Relaxed structures: BaZnO2

Biaxial strain was applied to BaZnO2 in the (0001) plane. Positive strain is tensile. The atoms and the rest of the lattice relaxed, so that the only stress is the imposed one.

BaZnO2 (P3121), relaxed in PBE (VASP):
{"group": "P3_121", "cell": {"a": 5.97, "c": 6.826}, "sites": [["Ba", "3b", 0, 0.6539, "1/6"], ["O", "6c", 0.1241, 0.4213, 0.8761], ["Zn", "3a", 0, 0.5844, "2/3"]]}

BaZnO2 (P3121), -0.75% biaxial strain in the (0001) plane, relaxed in PBE (VASP):
{"group": "P3_121", "cell": {"a": 5.925, "c": 6.88}, "sites": [["Ba", "3b", 0, 0.6523, "1/6"], ["O", "6c", 0.1237, 0.4222, 0.8754], ["Zn", "3a", 0, 0.586, "2/3"]]}

BaZnO2 (P3121), +0.75% biaxial strain in the (0001) plane, relaxed in PBE (VASP):
{"group": "P3_121", "cell": {"a": 6.014, "c": 6.775}, "sites": [["Ba", "3b", 0, 0.6554, "1/6"], ["O", "6c", 0.1247, 0.4204, 0.8767], ["Zn", "3a", 0, 0.5827, "2/3"]]}

BaZnO2 (P3121), +1.5% biaxial strain in the (0001) plane, relaxed in PBE (VASP):
{"group": "P3_121", "cell": {"a": 6.059, "c": 6.726}, "sites": [["Ba", "3b", 0, 0.6568, "1/6"], ["O", "6c", 0.1253, 0.4198, 0.8773], ["Zn", "3a", 0, 0.581, "2/3"]]}

BaZnO2 (P3121), +1.5% biaxial strain in the (0001) plane, other dimensions held, relaxed in PBE (VASP):
{"group": "P3_121", "cell": {"a": 6.059, "c": 6.826}, "sites": [["Ba", "3b", 0, 0.6549, "1/6"], ["O", "6c", 0.1261, 0.4213, 0.8766], ["Zn", "3a", 0, 0.5815, "2/3"]]}
